Computed properties of Na4Al3GaP4H4 (Cm)

This crystal was modelled from NaAlPH (P63mc) by replacing 25% of the Al by Ga in an ordered pattern.

VASP relaxed the cell in r2SCAN, with PBE PAW potentials (H, Na_pv, Al, P, Ga_d), a 520 eV cutoff, Gaussian smearing of 0.02 eV. That geometry also served for the hybrid HSE06 (VASP). A copy was also relaxed with PBEsol (VASP).

Computing times, on virtual CPUs of a shared AMD EPYC server
Method | k-points | One run
r2SCAN (VASP) | 6×6×6 | 4.1 min on 8 CPUs
PBEsol (VASP) | 6×6×6 | 3 min on 6 CPUs
HSE06 (VASP) | 4×4×4 | 14 min on 16 CPUs
One run is the wall time to compute the 16-atom cell from scratch, at fixed geometry with those k-points, plus any analysis of its bands, orbitals and charges, which differs between methods.

The formation energy's elemental references include orthorhombic P.

The crystal is monoclinic (Cm). Its primitive cell in fractional coordinates:
a, b, c = 3.849, 6.664, 11.384 Å; α, β, γ = 107.02°, 80.27°, 90°
H 0.9588 0.0415 0.0824
H 0.4592 0.5407 0.0817
H 0.7084 0.2915 0.5832
H 0.2084 0.7912 0.5833
Na 0.4995 0.832 0.0011
Na 0.9992 0.3369 0.0017
Na 0.749 0.9195 0.502
Na 0.2508 0.4142 0.4984
Ga 0.8824 0.1176 0.2352
Al 0.3816 0.6186 0.2367
Al 0.6308 0.3689 0.7383
Al 0.1308 0.8688 0.7383
P 0.3451 0.9881 0.3099
P 0.8454 0.4887 0.3093
P 0.5947 0.0716 0.8106
P 0.0948 0.5715 0.8104

Band gap (eV): r2SCAN gives 2.49, HSE06 gives 2.93, PBEsol gives 1.98
Formation energy (eV/atom): r2SCAN gives −0.563, PBEsol gives −0.432
Volume per atom (Å³): r2SCAN gives 17.18, PBEsol gives 17.13
Harmonic-mean electron mass (m_e): r2SCAN gives 0.381

In r2SCAN the gap is indirect; the valence edge is mainly P p and H s.

At 0 K, the machine-learned potential PET-MAD-S 1.6+D3(BJ) finds no imaginary vibration in a supercell of 64 atoms.